Relaxed structures: In7AlP4As4

The amount of Si in In7AlP4As4 was varied, by putting it in place of one As atom (site 3 of 4) in cells of 32 and 16 atoms. In each cell the atoms and the lattice relaxed.

In7AlP4As4 (Pm), relaxed in PBEsol:
{"group": "Pm", "cell": {"a": 7.253, "b": 4.191, "c": 13.914, "beta": 100.02}, "sites": [["Al", "1b", 0.2521, 0.5, 0.2566], ["As", "1a", 0.1886, 0, 0.5615], ["As", "1a", 0.6861, 0, 0.0641], ["As", "1a", 0.9372, 0, 0.8137], ["As", "1b", 0.1948, 0.5, 0.0761], ["In", "1a", 0.0047, 0, 0.0052], ["In", "1a", 0.2556, 0, 0.7515], ["In", "1a", 0.5014, 0, 0.4933], ["In", "1a", 0.7507, 0, 0.2543], ["In", "1b", 0.4968, 0.5, 0.9974], ["In", "1b", 0.7432, 0.5, 0.7447], ["In", "1b", 0.9945, 0.5, 0.4958], ["P", "1a", 0.4218, 0, 0.3067], ["P", "1b", 0.438, 0.5, 0.8119], ["P", "1b", 0.6842, 0.5, 0.5574], ["P", "1b", 0.9501, 0.5, 0.3096]]}

In7AlP4As4 (Pm), relaxed in HSE06:
{"group": "Pm", "cell": {"a": 7.279, "b": 4.206, "c": 13.967, "beta": 100.02}, "sites": [["Al", "1b", 0.2516, 0.5, 0.2561], ["As", "1a", 0.1886, 0, 0.5616], ["As", "1a", 0.686, 0, 0.0641], ["As", "1a", 0.9373, 0, 0.8136], ["As", "1b", 0.1942, 0.5, 0.0758], ["In", "1a", 0.0044, 0, 0.0052], ["In", "1a", 0.2557, 0, 0.7515], ["In", "1a", 0.5014, 0, 0.4934], ["In", "1a", 0.7509, 0, 0.2541], ["In", "1b", 0.497, 0.5, 0.9977], ["In", "1b", 0.7434, 0.5, 0.7449], ["In", "1b", 0.9951, 0.5, 0.4959], ["P", "1a", 0.4218, 0, 0.3069], ["P", "1b", 0.4379, 0.5, 0.812], ["P", "1b", 0.6844, 0.5, 0.5574], ["P", "1b", 0.9503, 0.5, 0.3098]]}

Si substituting for As (site 3 of 4) in In7AlP4As4 (Pm), 12.5% Si, relaxed in r2SCAN:
32
Lattice="-7.3003 4.1686 -0.0186 -7.3003 -4.1686 -0.0186 4.902 0 13.8318" pbc="T T T"
In -14.579 0 -0.037
In -7.277 0 0.048
As -9.744 0 0.863
As -2.427 0 0.9
As -6.066 -2.095 1.05
As -6.066 2.095 1.05
Al -6.077 -2.082 3.524
In -9.731 0 3.482
In -2.433 0 3.51
Al -6.077 2.082 3.524
P -12.258 0 4.209
P -4.959 0 4.227
P -8.398 -2.084 4.266
P -8.398 2.084 4.266
In -8.526 -2.078 6.829
In -12.131 0 6.779
In -4.832 0 6.788
In -8.526 2.078 6.829
P -3.642 -2.079 7.69
P -3.642 2.079 7.69
As -7.254 0 7.758
As 0.032 0 7.777
In -3.659 -2.151 10.266
In -3.659 2.151 10.266
In -7.284 0 10.376
In 0.061 0 10.397
P -6.042 -2.076 11.211
Si -9.684 0 11.245
As -2.422 0 11.24
P -6.042 2.076 11.211
In 1.229 -2.073 13.786
In 1.229 2.073 13.786

Si substituting for As (site 3 of 4) in In7AlP4As4 (Pm), 12.5% Si, relaxed in PBEsol:
32
Lattice="-7.2734 4.151 -0.0183 -7.2734 -4.151 -0.0183 4.8835 0 13.7697" pbc="T T T"
In -7.249 0 0.043
As -9.708 0 0.858
As -2.417 0 0.896
As -6.042 -2.087 1.044
As -6.042 2.087 1.044
Al -6.054 -2.073 3.517
In -9.696 0 3.468
In -2.425 0 3.497
Al -6.054 2.073 3.517
P -8.373 -2.075 4.248
P -12.208 0 4.192
P -4.936 0 4.209
P -8.373 2.075 4.248
In -8.499 -2.068 6.8
In -12.084 0 6.75
In -4.812 0 6.759
In -8.499 2.068 6.8
P -3.629 -2.07 7.658
As -7.226 0 7.724
As 0.033 0 7.742
P -3.629 2.07 7.658
In -3.646 -2.145 10.221
In -3.646 2.145 10.221
In -7.258 0 10.333
In 0.059 0 10.353
P -6.018 -2.066 11.157
Si -9.648 0 11.193
As -2.417 0 11.186
P -6.018 2.066 11.157
In 1.223 -2.064 13.718
In -9.642 0 13.731
In 1.223 2.064 13.718

Si substituting for As (site 3 of 4) in In7AlP4As4 (Pm), 12.5% Si, relaxed in HSE06:
32
Lattice="-7.2571 4.1882 -0.0069 -7.2571 -4.1882 -0.0069 4.8508 0 13.8286" pbc="T T T"
In -14.482 0 -0.013
In -7.227 0 0.057
As -9.689 0 0.881
As -2.418 0 0.902
As -6.034 -2.103 1.059
As -6.034 2.103 1.059
Al -6.045 -2.092 3.538
In -9.676 0 3.501
In -2.42 0 3.513
Al -6.045 2.092 3.538
P -12.192 0 4.236
P -4.935 0 4.239
P -8.363 -2.094 4.283
P -8.363 2.094 4.283
In -12.066 0 6.804
In -4.808 0 6.798
In -1.23 -2.098 6.851
In -1.23 2.098 6.851
P -3.64 -2.088 7.699
P -3.64 2.088 7.699
As -7.233 0 7.768
As 0.014 0 7.779
In -3.636 -2.149 10.275
In -3.636 2.149 10.275
In -7.251 0 10.383
In 0.044 0 10.398
P -6.028 -2.087 11.226
As -2.433 0 11.248
P -6.028 2.087 11.226
Si -9.665 0 11.266
In 1.205 -2.086 13.788
In 1.205 2.086 13.788

Si substituting for As (site 3 of 4) in In7AlP4As4 (Pm), 25% Si, relaxed in r2SCAN:
16
Lattice="0 -4.1643 0 -7.2868 0 -0.0101 2.4101 0 -13.8227" pbc="T T T"
As -0.016 0 -12.924
As -3.658 -2.082 -12.759
Al -3.665 -2.082 -10.287
In -0.024 0 -10.311
P -2.547 0 -9.591
P 1.307 -2.082 -9.53
In 1.186 -2.082 -6.962
In -2.414 0 -7.023
P -1.23 -2.082 -6.133
As -4.835 0 -6.046
In -1.23 -2.082 -3.553
In -4.865 0 -3.415
P -3.629 -2.082 -2.6
Si -0.01 0 -2.565
In -3.681 -2.082 -0.036
In -7.265 0 -0.009

Si substituting for As (site 3 of 4) in In7AlP4As4 (Pm), 25% Si, relaxed in PBEsol:
16
Lattice="0 -4.1428 0 -7.2588 0 -0.0123 2.3965 0 -13.7662" pbc="T T T"
As -0.014 0 -12.871
As -3.645 -2.071 -12.711
In -0.029 0 -10.266
Al -3.653 -2.071 -10.24
P -2.536 0 -9.55
P 1.294 -2.071 -9.488
In -2.405 0 -6.995
In 1.175 -2.071 -6.933
P -1.229 -2.071 -6.105
As -4.818 0 -6.019
In -1.226 -2.071 -3.54
In -4.851 0 -3.397
P -3.613 -2.071 -2.596
Si -0.017 0 -2.562
In -3.667 -2.071 -0.047
In -7.234 0 -0.02

Si substituting for As (site 3 of 4) in In7AlP4As4 (Pm), 25% Si, relaxed in HSE06:
16
Lattice="0 -4.1618 0 -7.2697 0 -0.0137 2.3976 0 -13.8595" pbc="T T T"
In -4.839 0 -13.853
As -0.023 0 -12.956
As -3.65 -2.081 -12.79
Al -3.659 -2.081 -10.316
In -0.026 0 -10.342
P 1.294 -2.081 -9.553
P -2.542 0 -9.613
In -2.416 0 -7.053
In 1.178 -2.081 -6.99
P -1.239 -2.081 -6.157
As -4.835 0 -6.07
In -1.247 -2.081 -3.589
In -4.845 0 -3.446
P -3.63 -2.081 -2.598
Si -0.002 0 -2.549
In -3.662 -2.081 -0.034
